Relaxed structures: Ti2CrGa2

In Ti2CrGa2, a fraction x of the Cr atoms was replaced by W. Every composition used one cell of 10 atoms with 2 of these sites, and the atoms and the lattice relaxed.

Ti2CrGa2 (P4/mbm), spin-polarized, relaxed in TM (VASP):
{"group": "P4/mbm", "cell": {"a": 6.635, "c": 3.451}, "sites": [["Cr", "2b", 0, 0, 0.5], ["Ga", "4h", 0.1315, 0.3685, 0.5], ["Ti", "4g", 0.1718, 0.6718, 0]]}

Ti4CrWGa4 (P4/m), spin-polarized, relaxed in PBEsol (GPAW):
{"group": "P4/m", "cell": {"a": 6.735, "c": 3.394}, "sites": [["Cr", "1d", 0.5, 0.5, 0.5], ["Ga", "4k", 0.1411, 0.3801, 0.5], ["Ti", "4j", 0.1557, 0.6908, 0], ["W", "1b", 0, 0, 0.5]]}

Ti4CrWGa4 (P4/m), spin-polarized, relaxed in TM (VASP):
{"group": "P4/m", "cell": {"a": 6.739, "c": 3.41}, "sites": [["Cr", "1d", 0.5, 0.5, 0.5], ["Ga", "4k", 0.1381, 0.3807, 0.5], ["Ti", "4j", 0.1581, 0.6899, 0], ["W", "1b", 0, 0, 0.5]]}

Ti2WGa2 (P4/mbm), relaxed in TM (VASP):
{"group": "P4/mbm", "cell": {"a": 6.75, "c": 3.382}, "sites": [["Ga", "4h", 0.128, 0.372, 0.5], ["Ti", "4g", 0.1762, 0.6762, 0], ["W", "2b", 0, 0, 0.5]]}
